Sr6PbSnO2 (P4/mmm)

The starting structure is that of Ca3PbO (Pm-3m), with half of the Pb replaced by Sn and Ca replaced by Sr in one ordered arrangement.

Method
The geometry is from LDA (VASP, 520 eV cutoff) under symmetry constraints. Values from the machine-learned potential MACE-MPA-0+D3(BJ) follow a separate relaxation.

Computing times, on virtual CPUs of a shared server
Method | k-points | One run
LDA (VASP) | 5×5×3 | 3.7 min on 1 CPU
r2SCAN (VASP) | 5×5×3 | 5.7 min on 1 CPU
MACE-MPA-0+D3(BJ) | n/a | under 1 s on 1 CPU
One run is the wall time to compute the 10-atom cell from scratch, at fixed geometry with those k-points, plus any analysis of its bands, orbitals and charges, which differs between methods.

Structure
data_Sr6PbSnO2
_symmetry_space_group_name_H-M 'P4/mmm'
_symmetry_Int_Tables_number 123
_cell_length_a 5.046
_cell_length_b 5.046
_cell_length_c 10.086
_cell_angle_alpha 90
_cell_angle_beta 90
_cell_angle_gamma 90
loop_
_atom_site_label
_atom_site_fract_x
_atom_site_fract_y
_atom_site_fract_z
O1 0.5 0.5 0.2504
Sr1 0 0.5 0.2513
Sr2 0.5 0.5 0
Sr3 0.5 0.5 0.5
Sn1 0 0 0.5
Pb1 0 0 0

Stability
At 0 K, MACE-MPA-0+D3(BJ) finds a vibration that is very soft or unstable.

Properties
Property | LDA | MACE-MPA-0+D3(BJ)
Formation energy (eV/atom) | −1.717 | −1.638
Volume per atom (Å³) | 25.68 | 26.70
Bulk modulus (GPa) | 54 | 49

It has no band gap in LDA.